Computed properties of AlGa2P2As (I-4m2)

AlGa2P2As was modelled from AlB2P2As (I-4m2; itself made from BP by substitution) by replacing B by Ga.

PBEsol: plane-wave DFT (VASP), gave the structure
HSE06@PBE: hybrid DFT (GPAW), at the PBEsol geometry
PET-OMAD-S: machine-learned potential, relaxed for itself

Computing times, on virtual CPUs of a shared server
Method | k-points | One run
PBEsol (VASP) | 7×7×7 | not given
HSE06@PBE (GPAW) | 4×4×4 | 2.7 min on 2 CPUs
PET-OMAD-S | n/a | under 1 s on 1 CPU
One run is the wall time to compute the 6-atom cell from scratch, at fixed geometry with those k-points, plus any analysis of its bands, orbitals and charges, which differs between methods.

The formation energy's elemental references include orthorhombic P.

Property | PBEsol | HSE06@PBE | PET-OMAD-S
Band gap (eV) | 1.34 | 2.10 | n/a
Formation energy (eV/atom) | −0.422 | n/a | −0.421
Volume per atom (Å³) | 21.06 | n/a | 21.05
Bulk modulus (GPa) | 80 | n/a | 75
Harmonic-mean hole mass (m_e) | 0.21 | n/a | n/a
Shear modulus (GPa) | 47 | n/a | 42
Highest TO phonon at Γ (cm⁻¹) | 430 | n/a | 427

In PBEsol the gap is nearly direct; the valence edge is mainly P p and As p.

At 0 K, PBEsol finds no imaginary vibration at the zone centre.

data_AlGa2P2As
_symmetry_space_group_name_H-M 'I-4m2'
_symmetry_Int_Tables_number 119
_cell_length_a 3.909
_cell_length_b 3.909
_cell_length_c 16.537
_cell_angle_alpha 90
_cell_angle_beta 90
_cell_angle_gamma 90
loop_
_atom_site_label
_atom_site_fract_x
_atom_site_fract_y
_atom_site_fract_z
Ga1 0 0 0.3372
Al1 0 0 0
P1 0 0.5 0.0815
As1 0.5 0 0.25

Al has 4 P at 2.37 Å; Ga has 2 As at 2.43 and 2 P at 2.37 Å.